Crystal record: Sc2Cr5B2C2 (Pbam)

The starting structure is that of Sc2Os5B4 (Pbam), with Os replaced by Cr, and the B on one of its sites replaced by C.

VASP relaxed the atoms and the lattice in PBE, with PBE PAW potentials (B, C, Sc_sv, Cr_pv), a 520 eV cutoff, Gaussian smearing of 0.1 eV and 3×3×9 k-points along the computed cell's own vectors. The spins are collinear and spin–orbit coupling is left out, so no moment has an orbital part. An atom's moment is the part within a sphere round it, so the atoms' moments needn't add up to the cell's.

Computing times, on virtual CPUs of a shared server
Method | k-points | Work | Runs | Total CPU time
PBE (VASP) | 3×3×9 | 1 cell of 22 atoms, relaxed | 4 | 3.3 h
A total includes any relaxation, mostly from another method's geometry, and further runs for band edges, spin states, other properties or references, whose cells and meshes can differ.

The PBE formation energy is against the pure elements, each relaxed by the same method, and has no fitted corrections. In a test on known compounds, such values lay typically 0.05 eV per atom from measured enthalpies, and over 0.18 in one case of ten. It doesn't show whether the crystal is stable against other compounds.

The crystal is orthorhombic (Pbam). Its 22-atom cell in POSCAR format:
Sc2Cr5B2C2
1.0
8.4214 0 0
0 9.0693 0
0 0 2.9578
B C Sc Cr
4 4 4 10
Direct
0.5252 0.4054 0.5
0.4748 0.5946 0.5
0.0252 0.0946 0.5
0.9748 0.9054 0.5
0.6608 0.0843 0.5
0.3392 0.9157 0.5
0.1608 0.4157 0.5
0.8392 0.5843 0.5
0.8193 0.3104 0.5
0.1807 0.6896 0.5
0.3193 0.1896 0.5
0.6807 0.8104 0.5
0.8387 0.0407 0
0.1613 0.9593 0
0.3387 0.4593 0
0.6613 0.5407 0
0.5813 0.2378 0
0.4187 0.7622 0
0.0813 0.2622 0
0.9187 0.7378 0
0.5 0 0
0 0.5 0

Spin moments in μB, in the same order of atoms:
PBE: −0.01 −0.01 −0.01 −0.01 0.00 0.00 0.00 0.00 0.00 0.00 0.00 0.00 0.05 0.05 0.05 0.05 0.24 0.24 0.24 0.24 −0.15 −0.15

Property | Method and value
Net spin moment of the 22-atom cell | PBE gives 0.86 μB
Formation energy | PBE gives −0.202 eV/atom
Volume | PBE gives 10.27 Å³ per atom

In PBE the state given has antiparallel spins that don't cancel, and no gap or one of under 0.1 eV. Its spins started with sizes of 3 μB on Cr. The crystal was first relaxed from a start with parallel spins, and two other patterns of signs were then tried at that geometry. Both ended with much the same moments as the first. An order that wasn't tried may lie lower. The relaxation kept the symmetry of the atoms and their starting spins. Any distortions of under 0.02 Å were then averaged out.